Relaxed structures: Y2TaN3O

Hydrostatic pressure was applied to Y2TaN3O. The atoms and the lattice relaxed at each pressure.

Y2TaN3O (Immm), unstable to distortion according to a learned potential, relaxed in HSE06 (our DFT code):
{"group": "Immm", "cell": {"a": 3.875, "b": 3.977, "c": 12.238}, "sites": [["N", "2d", 0, 0.5, 0], ["N", "4i", 0, 0, 0.1705], ["O", "2b", 0, 0.5, 0.5], ["Ta", "2a", 0, 0, 0], ["Y", "4i", 0, 0, 0.3488]]}

Y2TaN3O (Immm), unstable to distortion according to a learned potential, relaxed in vdW-DF3-opt1 (Quantum ESPRESSO):
{"group": "Immm", "cell": {"a": 3.882, "b": 3.978, "c": 12.213}, "sites": [["N", "2d", 0, 0.5, 0], ["N", "4i", 0, 0, 0.1713], ["O", "2b", 0, 0.5, 0.5], ["Ta", "2a", 0, 0, 0], ["Y", "4i", 0, 0, 0.3498]]}

Y2TaN3O (Immm), unstable to distortion according to a learned potential, relaxed in r2SCAN+D3(BJ) (our DFT code):
{"group": "Immm", "cell": {"a": 3.873, "b": 3.972, "c": 12.229}, "sites": [["N", "2d", 0, 0.5, 0], ["N", "4i", 0, 0, 0.1708], ["O", "2b", 0, 0.5, 0.5], ["Ta", "2a", 0, 0, 0], ["Y", "4i", 0, 0, 0.3493]]}

Y2TaN3O (Immm), at 5 GPa, relaxed in HSE06 (our DFT code):
{"group": "Immm", "cell": {"a": 3.846, "b": 3.946, "c": 12.143}, "sites": [["N", "2d", 0, 0.5, 0], ["N", "4i", 0, 0, 0.1709], ["O", "2b", 0, 0.5, 0.5], ["Ta", "2a", 0, 0, 0], ["Y", "4i", 0, 0, 0.3493]]}

Y2TaN3O (Immm), at 5 GPa, relaxed in PBEsol (our DFT code):
{"group": "Immm", "cell": {"a": 3.841, "b": 3.941, "c": 12.087}, "sites": [["N", "2d", 0, 0.5, 0], ["N", "4i", 0, 0, 0.1716], ["O", "2b", 0, 0.5, 0.5], ["Ta", "2a", 0, 0, 0], ["Y", "4i", 0, 0, 0.3503]]}

Y2TaN3O (Immm), at 5 GPa, relaxed in r2SCAN (our DFT code):
{"group": "Immm", "cell": {"a": 3.855, "b": 3.952, "c": 12.166}, "sites": [["N", "2d", 0, 0.5, 0], ["N", "4i", 0, 0, 0.1711], ["O", "2b", 0, 0.5, 0.5], ["Ta", "2a", 0, 0, 0], ["Y", "4i", 0, 0, 0.3496]]}

Y2TaN3O (Immm), at 5 GPa, relaxed in vdW-DF3-opt1 (Quantum ESPRESSO):
{"group": "Immm", "cell": {"a": 3.853, "b": 3.947, "c": 12.114}, "sites": [["N", "2d", 0, 0.5, 0], ["N", "4i", 0, 0, 0.1717], ["O", "2b", 0, 0.5, 0.5], ["Ta", "2a", 0, 0, 0], ["Y", "4i", 0, 0, 0.3504]]}

Y2TaN3O (Immm), at 5 GPa, relaxed in r2SCAN+D3(BJ) (our DFT code):
{"group": "Immm", "cell": {"a": 3.845, "b": 3.941, "c": 12.133}, "sites": [["N", "2d", 0, 0.5, 0], ["N", "4i", 0, 0, 0.1712], ["O", "2b", 0, 0.5, 0.5], ["Ta", "2a", 0, 0, 0], ["Y", "4i", 0, 0, 0.3498]]}

Y2TaN3O (Immm), at 10 GPa, relaxed in HSE06 (our DFT code):
{"group": "Immm", "cell": {"a": 3.82, "b": 3.918, "c": 12.056}, "sites": [["N", "2d", 0, 0.5, 0], ["N", "4i", 0, 0, 0.1712], ["O", "2b", 0, 0.5, 0.5], ["Ta", "2a", 0, 0, 0], ["Y", "4i", 0, 0, 0.3498]]}

Y2TaN3O (Immm), at 10 GPa, relaxed in PBEsol (our DFT code):
{"group": "Immm", "cell": {"a": 3.815, "b": 3.911, "c": 11.995}, "sites": [["N", "2d", 0, 0.5, 0], ["N", "4i", 0, 0, 0.172], ["O", "2b", 0, 0.5, 0.5], ["Ta", "2a", 0, 0, 0], ["Y", "4i", 0, 0, 0.3509]]}

Y2TaN3O (Immm), at 10 GPa, relaxed in r2SCAN (our DFT code):
{"group": "Immm", "cell": {"a": 3.828, "b": 3.923, "c": 12.077}, "sites": [["N", "2d", 0, 0.5, 0], ["N", "4i", 0, 0, 0.1714], ["O", "2b", 0, 0.5, 0.5], ["Ta", "2a", 0, 0, 0], ["Y", "4i", 0, 0, 0.3501]]}

Y2TaN3O (Immm), at 10 GPa, relaxed in vdW-DF3-opt1 (Quantum ESPRESSO):
{"group": "Immm", "cell": {"a": 3.827, "b": 3.918, "c": 12.023}, "sites": [["N", "2d", 0, 0.5, 0], ["N", "4i", 0, 0, 0.172], ["O", "2b", 0, 0.5, 0.5], ["Ta", "2a", 0, 0, 0], ["Y", "4i", 0, 0, 0.3509]]}

Y2TaN3O (Immm), at 10 GPa, relaxed in r2SCAN+D3(BJ) (our DFT code):
{"group": "Immm", "cell": {"a": 3.819, "b": 3.913, "c": 12.046}, "sites": [["N", "2d", 0, 0.5, 0], ["N", "4i", 0, 0, 0.1715], ["O", "2b", 0, 0.5, 0.5], ["Ta", "2a", 0, 0, 0], ["Y", "4i", 0, 0, 0.3502]]}

Y2TaN3O (Immm), at 15 GPa, relaxed in HSE06 (our DFT code):
{"group": "Immm", "cell": {"a": 3.796, "b": 3.892, "c": 11.975}, "sites": [["N", "2d", 0, 0.5, 0], ["N", "4i", 0, 0, 0.1716], ["O", "2b", 0, 0.5, 0.5], ["Ta", "2a", 0, 0, 0], ["Y", "4i", 0, 0, 0.3502]]}

Y2TaN3O (Immm), at 15 GPa, relaxed in PBEsol (our DFT code):
{"group": "Immm", "cell": {"a": 3.791, "b": 3.885, "c": 11.912}, "sites": [["N", "2d", 0, 0.5, 0], ["N", "4i", 0, 0, 0.1723], ["O", "2b", 0, 0.5, 0.5], ["Ta", "2a", 0, 0, 0], ["Y", "4i", 0, 0, 0.3513]]}

Y2TaN3O (Immm), at 15 GPa, relaxed in r2SCAN (our DFT code):
{"group": "Immm", "cell": {"a": 3.804, "b": 3.897, "c": 11.995}, "sites": [["N", "2d", 0, 0.5, 0], ["N", "4i", 0, 0, 0.1717], ["O", "2b", 0, 0.5, 0.5], ["Ta", "2a", 0, 0, 0], ["Y", "4i", 0, 0, 0.3505]]}

Y2TaN3O (Immm), at 15 GPa, relaxed in vdW-DF3-opt1 (Quantum ESPRESSO):
{"group": "Immm", "cell": {"a": 3.804, "b": 3.891, "c": 11.938}, "sites": [["N", "2d", 0, 0.5, 0], ["N", "4i", 0, 0, 0.1724], ["O", "2b", 0, 0.5, 0.5], ["Ta", "2a", 0, 0, 0], ["Y", "4i", 0, 0, 0.3514]]}

Y2TaN3O (Immm), at 15 GPa, relaxed in r2SCAN+D3(BJ) (our DFT code):
{"group": "Immm", "cell": {"a": 3.795, "b": 3.887, "c": 11.965}, "sites": [["N", "2d", 0, 0.5, 0], ["N", "4i", 0, 0, 0.1718], ["O", "2b", 0, 0.5, 0.5], ["Ta", "2a", 0, 0, 0], ["Y", "4i", 0, 0, 0.3506]]}
